Relaxed structures: TiNbGe4

Films of TiNbGe4 with (110) faces were cut to different thicknesses. Each has the bulk's composition, and bare surfaces. Indices refer to the conventional cell of the ordered crystal (F222). The in-plane lattice was held at the bulk's, and all atoms relaxed.

The (110) surface of TiNbGe4 (F222), 4.4 Å film, relaxed in PBE (GPAW):
12
Lattice="5.0311 0 0 0 8.884 0 0 0 16.6412" pbc="T T F"
Ge 2.988 7.012 6.796
Ge 0.699 5.543 6.94
Ge 5.015 0.295 7.177
Ge 2.469 3.428 7.335
Ti 4.993 2.923 7.695
Nb 2.467 0.789 7.783
Nb 3.78 5.231 8.858
Ti 1.254 7.365 8.947
Ge 3.778 7.87 9.306
Ge 1.232 4.737 9.464
Ge 0.517 1.101 9.701
Ge 3.259 2.57 9.845

The (110) surface of TiNbGe4 (F222), 6.6 Å film, relaxed in PBE (GPAW):
18
Lattice="5.0311 0 0 0 8.884 0 0 0 18.8276" pbc="T T F"
Ge 4.909 2.059 6.281
Ge 2.355 4.581 6.318
Ge 1.24 0.385 7.747
Ge 3.744 6.279 7.746
Ge 2.819 2.387 7.832
Ge 0.228 4.276 7.869
Ti 1.274 6.799 8.352
Nb 3.767 8.774 8.352
Ti 5.003 2.253 9.414
Nb 2.488 4.4 9.414
Ti 3.702 6.799 10.475
Nb 1.208 8.774 10.476
Ge 2.156 2.387 10.995
Ge 4.747 4.276 10.958
Ge 3.736 0.385 11.081
Ge 1.231 6.279 11.081
Ge 0.067 2.059 12.547
Ge 2.621 4.581 12.509
